Computed properties of Rh3Co5 (Pmm2)

The starting structure is that of Co (P6_3/mmc), with 3/8 of the Co replaced by Rh in one ordered arrangement.

PBEsol: plane-wave DFT (VASP), gave the structure
MACE-MPA-0: machine-learned potential, relaxed for itself
r2SCAN: meta-GGA DFT (VASP), at the PBEsol geometry
BEEF-vdW: plane-wave DFT (VASP), at the PBEsol geometry

Computing times, on virtual CPUs of a shared Intel Xeon server
Method | k-points | One run
PBEsol (VASP) | 15×5×9 | not given
BEEF-vdW (VASP) | 15×5×9 | not given
r2SCAN (VASP) | 15×5×9 | not given
MACE-MPA-0 | n/a | under 1 s on 1 CPU
PBEsol+DMFT (w2dynamics) | 14×8×4 | 16 min on 16 CPUs
One run is the wall time to compute the 8-atom cell from scratch, at fixed geometry with those k-points, plus any analysis of its bands, orbitals and charges, which differs between methods. DMFT's k-points and times are for primitive cells, which can have fewer atoms, and one run covers its bands and all the iterations of its loop.

BEEF-vdW is a GGA with nonlocal correlation for dispersion forces, fitted with surface chemistry in mind. The density of states is a broadened average over interpolated bands, and can be 20% or more from the value at the Fermi level itself. The spins were started parallel, and another order may lie lower.

The crystal is orthorhombic, Pmm2 (No. 25), with a = 2.589 Å, b = 8.201 Å, c = 4.414 Å. Its sites are Co 1c (1/2, 0, 0.679), 2g (0, 0.242, 0.834), 1a (0, 0, 0.160), 1b (0, 1/2, 0.163); Rh 1d (1/2, 1/2, 0.678), 2h (1/2, 0.245, 0.327).

Formation energy (eV/atom): PBEsol gives 0.052, MACE-MPA-0 gives 0.040
Spin moment per atom (μB): PBEsol gives 1.19, r2SCAN gives 1.47, BEEF-vdW gives 1.29
Volume per atom (Å³): PBEsol gives 11.71, MACE-MPA-0 gives 12.36
Bulk modulus (GPa): MACE-MPA-0 gives 214
Density of states at E_F (states/eV per atom): PBEsol gives 1.29, r2SCAN gives 0.81, BEEF-vdW gives 1.16

It has no band gap in PBEsol, and the states at the Fermi level are mainly Co d and Rh d. In Quantum ESPRESSO, PBEsol gives a density of states at E_F of 1.18 states/eV per atom. Dynamical mean-field theory (PBEsol+DMFT in w2dynamics; U = 7.3 eV and J = 0.88 eV on Co d; U = 4.5 eV and J = 0.67 eV on Rh d) describes the paramagnet at 600 K. Such results depend on U and J. The paramagnet is a Fermi liquid. It has a mass enhancement of 2.0 and unscreened d moments of up to 0.9 μB.

At 0 K, MACE-MPA-0 finds no imaginary vibration in a supercell of 64 atoms. In PBEsol it is unstable against its elements.